Computed properties of Lu2Co2Al (Immm)

This crystal was built from Lu2Ni2Al (Immm) by replacing Ni by Co.

r2SCAN: meta-GGA DFT, gave the structure
HSE06: hybrid DFT, relaxed for itself
PBEsol: plane-wave DFT, relaxed for itself
SevenNet-l3i5: machine-learned potential, relaxed for itself

Computing times, on virtual CPUs of a shared AMD EPYC server
Method | k-points | One run
r2SCAN | 12×12×12 | 2.6 min on 1 CPU
PBEsol | 12×12×12 | 88 s on 1 CPU
r2SCAN (second run) | 12×12×12 | 91 s on 1 CPU
HSE06 | 10×10×10 | 54 s on 12 CPUs
HISS | 10×10×10 | 53 s on 12 CPUs
SevenNet-l3i5 | n/a | under 1 s on 1 CPU
PBEsol+DMFT (w2dynamics) | 10×10×10 | not given
One run is the wall time to compute the 5-atom cell from scratch, at fixed geometry with those k-points, plus any analysis of its bands, orbitals and charges, which differs between methods. DMFT's k-points and times are for primitive cells, which can have fewer atoms, and one run covers its bands and all the iterations of its loop.

The properties listed below are for a state with no moment on Co. HSE06 tends to make a metal's bands too wide and its moments too large, so a GGA is often nearer to measurement. The density of states is a broadened average over interpolated bands, and can be 20% or more from the value at the Fermi level itself.

data_Lu2Co2Al
_symmetry_space_group_name_H-M 'Immm'
_symmetry_Int_Tables_number 71
_cell_length_a 3.946
_cell_length_b 5.352
_cell_length_c 8.099
_cell_angle_alpha 90
_cell_angle_beta 90
_cell_angle_gamma 90
loop_
_atom_site_label
_atom_site_fract_x
_atom_site_fract_y
_atom_site_fract_z
Al1 0.5 0 0
Co1 0 0.2787 0
Lu1 0 0 0.2958

Property | Method and value
Formation energy (eV/atom) | r2SCAN gives −0.342, HSE06 gives −0.177, PBEsol gives −0.442, SevenNet-l3i5 gives −0.485
Volume per atom (Å³) | r2SCAN gives 17.10, HSE06 gives 17.29, PBEsol gives 16.76, SevenNet-l3i5 gives 17.49
Bulk modulus (GPa) | PBEsol gives 114, SevenNet-l3i5 gives 98
Density of states at E_F (states/eV per atom) | r2SCAN gives 0.73, HSE06 gives 0.36, PBEsol gives 0.75
Shear modulus (GPa) | PBEsol gives 43, SevenNet-l3i5 gives 26
Debye temperature from elasticity (K) | PBEsol gives 274, SevenNet-l3i5 gives 214
Highest phonon at Γ (cm⁻¹) | r2SCAN gives 324, PBEsol gives 332, SevenNet-l3i5 gives 322

It has no band gap in r2SCAN. It has none in HSE06 or HISS either. Dynamical mean-field theory (PBEsol+DMFT in w2dynamics; U = 7.3 eV and J = 0.88 eV on Co d; no 4f states) describes the paramagnet at 600 K. Such results depend on U and J. The paramagnet is a Fermi liquid. It has a mass enhancement of 1.3 and no large unscreened d moment.

At 0 K, r2SCAN finds no imaginary vibration at the zone centre.